Relaxed structures: Mg3ScZr2

In Mg3ScZr2, one Zr atom in 12 (next to 3 Mg, 3 Sc and 6 Zr) was replaced by Ti or Hf. All runs used one cell of 36 atoms, in which the atoms and the lattice relaxed.

Mg3ScZr2 (C2/m), relaxed in r2SCAN:
{"group": "C2/m", "cell": {"a": 19.985, "b": 3.162, "c": 10.138, "beta": 120.44}, "sites": [["Mg", "4i", 0.0535, 0.5, 0.929], ["Mg", "4i", 0.0537, 0.5, 0.4274], ["Mg", "4i", 0.1115, 0, 0.2378], ["Sc", "4i", 0.1182, 0, 0.7409], ["Zr", "4i", 0.2211, 0, 0.0951], ["Zr", "4i", 0.2261, 0, 0.6002]]}

Mg3ScZr2 (C2/m), relaxed in PBEsol:
{"group": "C2/m", "cell": {"a": 19.785, "b": 3.123, "c": 10.065, "beta": 120.48}, "sites": [["Mg", "4i", 0.0539, 0.5, 0.6793], ["Mg", "4i", 0.0543, 0.5, 0.1795], ["Mg", "4i", 0.1114, 0, 0.9852], ["Sc", "4i", 0.1189, 0, 0.4958], ["Zr", "4i", 0.2219, 0, 0.3477], ["Zr", "4i", 0.2266, 0, 0.8524]]}

Mg3ScZr2 (C2/m), relaxed in HSE06:
{"group": "C2/m", "cell": {"a": 19.918, "b": 3.188, "c": 10.103, "beta": 119.94}, "sites": [["Mg", "4i", 0.0543, 0.5, 0.9288], ["Mg", "4i", 0.0544, 0.5, 0.4287], ["Mg", "4i", 0.1135, 0, 0.2401], ["Sc", "4i", 0.1186, 0, 0.7405], ["Zr", "4i", 0.2214, 0, 0.0938], ["Zr", "4i", 0.2253, 0, 0.598]]}

Mg3ScZr2 (C2/m), relaxed in HISS:
{"group": "C2/m", "cell": {"a": 19.944, "b": 3.204, "c": 10.131, "beta": 119.94}, "sites": [["Mg", "4i", 0.0546, 0.5, 0.9291], ["Mg", "4i", 0.0547, 0.5, 0.4288], ["Mg", "4i", 0.1147, 0, 0.2416], ["Sc", "4i", 0.1183, 0, 0.74], ["Zr", "4i", 0.2211, 0, 0.093], ["Zr", "4i", 0.2246, 0, 0.5972]]}

Ti substituting for Zr (next to 3 Mg, 3 Sc and 6 Zr) in Mg3ScZr2 (C2/m), 1 in 12, relaxed in r2SCAN:
36
Lattice="0 9.441 0 -5.1622 0 8.6873 9.9818 -4.7205 0.0433" pbc="T T T"
Mg 7.677 -1.57 0.158
Mg 7.677 1.57 0.158
Mg 7.693 4.72 0.163
Zr 4.695 -1.558 1.326
Zr 4.695 1.558 1.326
Zr 4.707 4.721 1.306
Mg 0.15 4.721 1.548
Mg 0.169 1.567 1.564
Mg 0.169 7.874 1.564
Mg 7.264 -3.148 2.822
Mg 7.257 0 2.819
Mg 7.264 3.148 2.822
Zr 2.605 3.107 3.018
Zr 2.605 6.334 3.018
Ti 2.643 0 3.086
Sc -0.157 0 4.307
Sc -0.202 3.145 4.317
Sc -0.202 6.296 4.317
Sc 4.989 -1.555 4.397
Sc 4.989 1.555 4.397
Sc 5.003 4.721 4.397
Zr 2.206 -1.556 5.672
Zr 2.206 1.556 5.672
Zr 2.203 4.72 5.676
Mg -2.445 1.56 5.914
Mg -2.45 4.721 5.902
Mg -2.445 7.881 5.914
Mg 4.674 -3.151 7.178
Mg 4.674 0 7.178
Mg 4.674 3.151 7.178
Zr 0.097 0 7.431
Zr 0.122 3.148 7.422
Zr 0.122 6.293 7.422
Mg -2.856 3.151 8.555
Mg -2.856 6.29 8.555
Mg -2.863 0 8.652

Ti substituting for Zr (next to 3 Mg, 3 Sc and 6 Zr) in Mg3ScZr2 (C2/m), 1 in 12, relaxed in PBEsol:
36
Lattice="0 9.3252 0 -5.1112 0 8.6332 9.8795 -4.6626 0.0408" pbc="T T T"
Mg 7.599 -1.552 0.155
Mg 7.599 1.552 0.155
Mg 7.615 4.663 0.16
Zr 4.637 -1.538 1.315
Zr 4.637 1.538 1.315
Zr 4.652 4.663 1.293
Mg 0.174 1.549 1.567
Mg 0.153 4.663 1.551
Mg 0.174 7.777 1.567
Mg 7.181 -3.108 2.809
Mg 7.176 0 2.807
Mg 7.181 3.108 2.809
Zr 2.594 3.073 3.003
Zr 2.594 6.252 3.003
Ti 2.63 0 3.064
Sc -0.144 0 4.282
Sc -0.185 3.107 4.297
Sc -0.185 6.219 4.297
Sc 4.921 -1.536 4.362
Sc 4.921 1.536 4.362
Sc 4.937 4.663 4.363
Zr 2.167 -1.537 5.634
Zr 2.167 1.537 5.634
Zr 2.165 4.663 5.641
Mg -2.413 1.543 5.87
Mg -2.418 4.663 5.86
Mg -2.413 7.782 5.87
Mg 4.618 -3.111 7.117
Mg 4.618 0 7.119
Mg 4.618 3.111 7.117
Zr 0.104 0 7.384
Zr 0.126 3.109 7.378
Zr 0.126 6.216 7.378
Mg -2.83 3.112 8.503
Mg -2.83 6.214 8.503
Mg -2.836 0 8.589

Ti substituting for Zr (next to 3 Mg, 3 Sc and 6 Zr) in Mg3ScZr2 (C2/m), 1 in 12, relaxed in HSE06:
36
Lattice="0 9.5077 0 -5.1811 0 8.643 10.0269 -4.7538 0.0482" pbc="T T T"
Mg 7.679 -1.581 0.146
Mg 7.679 1.581 0.146
Mg 7.69 4.754 0.144
Zr 4.742 -1.569 1.309
Zr 4.742 1.569 1.309
Zr 4.745 4.754 1.3
Mg 0.173 1.577 1.57
Mg 0.162 4.754 1.556
Mg 0.173 7.93 1.57
Mg 7.287 -3.174 2.814
Mg 7.282 0 2.807
Mg 7.287 3.174 2.814
Zr 2.612 3.116 3.016
Zr 2.612 6.392 3.016
Ti 2.657 0 3.112
Sc -0.14 0 4.307
Sc -0.197 3.165 4.306
Sc -0.197 6.343 4.306
Sc 5.01 -1.566 4.362
Sc 5.01 1.566 4.362
Sc 5.019 4.754 4.365
Zr 2.228 -1.568 5.63
Zr 2.228 1.568 5.63
Zr 2.219 4.754 5.628
Mg -2.441 1.568 5.885
Mg -2.447 4.754 5.868
Mg -2.441 7.94 5.885
Mg 4.692 -3.176 7.13
Mg 4.696 0 7.133
Mg 4.692 3.176 7.13
Zr 0.076 0 7.41
Zr 0.103 3.172 7.392
Zr 0.103 6.336 7.392
Mg -2.834 3.172 8.525
Mg -2.834 6.336 8.525
Mg -2.845 0 8.64

Ti substituting for Zr (next to 3 Mg, 3 Sc and 6 Zr) in Mg3ScZr2 (C2/m), 1 in 12, relaxed in HISS:
36
Lattice="0 9.5408 0 -5.2008 0 8.6645 10.0505 -4.7704 0.0397" pbc="T T T"
Mg 2.359 0 0.01
Mg 7.677 -1.587 0.131
Mg 7.677 1.587 0.131
Mg 7.686 4.77 0.125
Zr 4.76 -1.571 1.31
Zr 4.76 1.571 1.31
Zr 4.763 4.77 1.309
Mg 0.176 1.581 1.576
Mg 0.168 4.77 1.563
Mg 0.176 7.96 1.576
Mg 7.299 -3.189 2.809
Mg 7.295 0 2.805
Mg 7.299 3.189 2.809
Zr 2.605 3.12 3.018
Zr 2.605 6.421 3.018
Ti 2.663 0 3.12
Sc -0.134 0 4.319
Sc -0.206 3.176 4.315
Sc -0.206 6.365 4.315
Sc 5.023 -1.572 4.367
Sc 5.023 1.572 4.367
Sc 5.032 4.77 4.372
Zr 2.236 -1.571 5.639
Zr 2.236 1.571 5.639
Zr 2.23 4.77 5.629
Mg -2.449 1.573 5.902
Mg -2.457 4.77 5.885
Mg -2.449 7.968 5.902
Mg 4.692 -3.189 7.139
Mg 4.699 0 7.141
Mg 4.692 3.189 7.139
Zr 0.06 0 7.417
Zr 0.083 3.185 7.401
Zr 0.083 6.356 7.401
Mg -2.832 3.184 8.551
Mg -2.832 6.357 8.551

Hf substituting for Zr (next to 3 Mg, 3 Sc and 6 Zr) in Mg3ScZr2 (C2/m), 1 in 12, relaxed in r2SCAN:
36
Lattice="0 9.4818 0 -5.177 0 8.7111 9.9942 -4.7409 0.0339" pbc="T T T"
Mg 7.693 -1.58 0.155
Mg 7.693 1.58 0.155
Mg 7.694 4.741 0.155
Zr 4.708 -1.578 1.31
Zr 4.708 1.578 1.31
Zr 4.71 4.741 1.305
Mg 0.155 1.577 1.56
Mg 0.149 4.741 1.553
Mg 0.155 7.905 1.56
Mg 7.265 -3.16 2.818
Mg 7.262 0 2.816
Mg 7.265 3.16 2.818
Zr 2.62 3.152 3.037
Zr 2.62 6.329 3.037
Hf 2.625 0 3.053
Sc -0.202 0 4.327
Sc -0.206 3.158 4.322
Sc -0.206 6.323 4.322
Sc 5.011 -1.574 4.414
Sc 5.011 1.574 4.414
Sc 5.02 4.741 4.418
Zr 2.196 -1.575 5.698
Zr 2.196 1.575 5.698
Zr 2.195 4.741 5.7
Mg -2.448 1.578 5.931
Mg -2.448 4.741 5.925
Mg -2.448 7.904 5.931
Mg 4.669 -3.162 7.189
Mg 4.672 0 7.188
Mg 4.669 3.162 7.189
Zr 0.103 0 7.445
Zr 0.111 3.162 7.437
Zr 0.111 6.32 7.437
Mg -2.873 0 8.61
Mg -2.871 3.161 8.587
Mg -2.871 6.321 8.587

Hf substituting for Zr (next to 3 Mg, 3 Sc and 6 Zr) in Mg3ScZr2 (C2/m), 1 in 12, relaxed in PBEsol:
36
Lattice="0 9.3659 0 -5.1287 0 8.6514 9.8903 -4.6829 0.0274" pbc="T T T"
Mg 7.612 -1.561 0.149
Mg 7.612 1.561 0.149
Mg 7.612 4.683 0.149
Zr 4.65 -1.558 1.295
Zr 4.65 1.558 1.295
Zr 4.652 4.683 1.289
Mg 0.157 1.558 1.56
Mg 0.152 4.683 1.555
Mg 0.157 7.808 1.56
Mg 7.18 -3.122 2.799
Mg 7.177 0 2.797
Mg 7.18 3.122 2.799
Hf 2.609 0 3.031
Zr 2.604 3.115 3.017
Zr 2.604 6.251 3.017
Sc -0.189 0 4.299
Sc -0.192 3.12 4.295
Sc -0.192 6.246 4.295
Sc 4.945 -1.556 4.376
Sc 4.945 1.556 4.376
Sc 4.951 4.683 4.379
Zr 2.157 -1.556 5.653
Zr 2.157 1.556 5.653
Zr 2.156 4.683 5.654
Mg -2.419 1.559 5.883
Mg -2.419 4.683 5.878
Mg -2.419 7.806 5.883
Mg 4.61 -3.123 7.122
Mg 4.612 0 7.121
Mg 4.61 3.123 7.122
Zr 0.107 0 7.393
Zr 0.112 3.123 7.386
Zr 0.112 6.243 7.386
Mg -2.848 0 8.545
Mg -2.847 3.122 8.528
Mg -2.847 6.244 8.528

Hf substituting for Zr (next to 3 Mg, 3 Sc and 6 Zr) in Mg3ScZr2 (C2/m), 1 in 12, relaxed in HSE06:
36
Lattice="0 9.5512 0 -5.2 0 8.6676 10.0442 -4.7756 0.0371" pbc="T T T"
Mg 7.698 -1.591 0.14
Mg 7.698 1.591 0.14
Mg 7.695 4.776 0.14
Zr 4.758 -1.59 1.295
Zr 4.758 1.59 1.295
Zr 4.751 4.776 1.297
Mg 0.158 1.589 1.566
Mg 0.158 4.776 1.561
Mg 0.158 7.962 1.566
Mg 7.291 -3.185 2.81
Mg 7.289 0 2.807
Mg 7.291 3.185 2.81
Zr 2.628 3.175 3.038
Zr 2.628 6.377 3.038
Hf 2.635 0 3.054
Sc -0.196 0 4.325
Sc -0.199 3.181 4.315
Sc -0.199 6.37 4.315
Sc 5.035 -1.587 4.38
Sc 5.035 1.587 4.38
Sc 5.037 4.776 4.386
Zr 2.216 -1.591 5.658
Zr 2.216 1.591 5.658
Zr 2.212 4.776 5.659
Mg -2.448 1.589 5.899
Mg -2.448 4.776 5.894
Mg -2.448 7.962 5.899
Mg 4.689 -3.186 7.142
Mg 4.693 0 7.14
Mg 4.689 3.186 7.142
Zr 0.082 0 7.415
Zr 0.092 3.186 7.408
Zr 0.092 6.365 7.408
Mg -2.853 0 8.581
Mg -2.849 3.182 8.561
Mg -2.849 6.369 8.561

Hf substituting for Zr (next to 3 Mg, 3 Sc and 6 Zr) in Mg3ScZr2 (C2/m), 1 in 12, relaxed in HISS:
36
Lattice="0 9.5964 0 -5.2162 0 8.6929 10.0615 -4.7982 0.0289" pbc="T T T"
Mg 7.693 -1.599 0.128
Mg 7.693 1.599 0.128
Mg 7.69 4.798 0.125
Zr 4.772 -1.597 1.299
Zr 4.772 1.597 1.299
Zr 4.767 4.798 1.301
Mg 0.163 1.596 1.573
Mg 0.163 4.798 1.57
Mg 0.163 8 1.573
Mg 7.297 -3.201 2.805
Mg 7.293 0 2.803
Mg 7.297 3.201 2.805
Zr 2.624 3.185 3.044
Zr 2.624 6.411 3.044
Hf 2.638 0 3.062
Sc -0.201 0 4.334
Sc -0.21 3.196 4.325
Sc -0.21 6.401 4.325
Sc 5.045 -1.595 4.389
Sc 5.045 1.595 4.389
Sc 5.048 4.798 4.393
Zr 2.219 -1.597 5.671
Zr 2.219 1.597 5.671
Zr 2.217 4.798 5.665
Mg -2.452 1.596 5.921
Mg -2.453 4.798 5.915
Mg -2.452 8.001 5.921
Mg 4.686 -3.203 7.152
Mg 4.69 0 7.151
Mg 4.686 3.203 7.152
Zr 0.069 0 7.425
Zr 0.076 3.201 7.42
Zr 0.076 6.396 7.42
Mg -2.847 0 8.614
Mg -2.844 3.197 8.59
Mg -2.844 6.399 8.59
